Monoclinic CsRbHOI from first principles

This crystal was derived from CsRbHOCl (P1) by replacing Cl by I.

Method
The geometry is from PBEsol (our DFT code, 420 eV cutoff) under symmetry constraints. Single-point runs followed with the hybrid HSE06 (VASP). Values from the machine-learned potential SevenNet-l3i5 follow a separate relaxation.

Computing times, on virtual CPUs of a shared AMD EPYC server
Method | k-points | One run
PBEsol (our DFT code) | 6×6×4 | 70 s on 1 CPU
r2SCAN (our DFT code) | 6×6×4 | 47 s on 1 CPU
SCAN0 (VASP) | 3×3×2 | not given
HSE06 (VASP) | 3×3×2 | not given
HSE06+BSE (VASP) | 7×7×5 | not given
SevenNet-l3i5 | n/a | under 1 s on 1 CPU
One run is the wall time to compute the 5-atom cell from scratch, at fixed geometry with those k-points, plus any analysis of its bands, orbitals and charges, which differs between methods. The time of a method with +BSE in its name includes its semilocal bands and screening, but not the run whose gap it borrows.

Spin-orbit coupling is left out of the properties listed below, though the crystal holds I. The formation energy's elemental references include the I2 molecule.

Structure
{"space_group": "Cm (No. 8)", "abc_angstrom": [15.032, 4.545, 4.618], "angles": [90, 95.98, 90], "sites": [["H", "2a", 0.6073, 0, 0.5283], ["O", "2a", 0.5428, 0, 0.4742], ["I", "2a", 0.7775, 0, 0.896], ["Rb", "2a", 0.3726, 0, 0.4299], ["Cs", "2a", 0.0707, 0, 0.0082]]}

Stability
At 0 K, PBEsol finds no imaginary vibration at the zone centre, though r2SCAN in our DFT code finds almost no stiffness against one strain.

Properties
Property | Method and value
Band gap (eV) | PBEsol gives 3.13, HSE06 gives 4.70
Formation energy (eV/atom) | PBEsol gives −1.449, SevenNet-l3i5 gives −1.407
Volume per atom (Å³) | PBEsol gives 31.38, SevenNet-l3i5 gives 35.52
Mean static permittivity | PBEsol gives 14.2
Bulk modulus (GPa) | PBEsol gives 13, SevenNet-l3i5 gives 9

In PBEsol the gap is nearly direct; the valence edge is mainly O p. Local-orbital optB88-vdW in the program SIESTA has no result, as it relaxes the parent to another structure. Local-orbital LDA in the program CP2K has no result, as it relaxes the parent to another structure. Excitons were added by the Bethe-Salpeter equation (HSE06+BSE, in VASP), on PBEsol bands moved rigidly to the gap of HSE06. In tests, such excitons' binding energies lay up to 35% above those of published calculations. The ions are held still. In a polar crystal their screening weakens the real binding, at times severalfold if it is well under 1 eV. The equation's k-mesh and limited bands can put its refractive index 5% off, or 10% near the absorption edge. HSE06's gap is often 1 to 3 eV too narrow in a wide-gap crystal, and about 1 eV in a thin film, which puts the excitons too low by as much, and an index up to 15% too high. In HSE06+BSE, the lowest direct exciton's binding energy is 0.77 eV, the lowest bright exciton's energy is 3.95 eV and the mean refractive index at 589 nm is 1.81. The binding energy counts from the smallest direct gap, and that exciton is bright.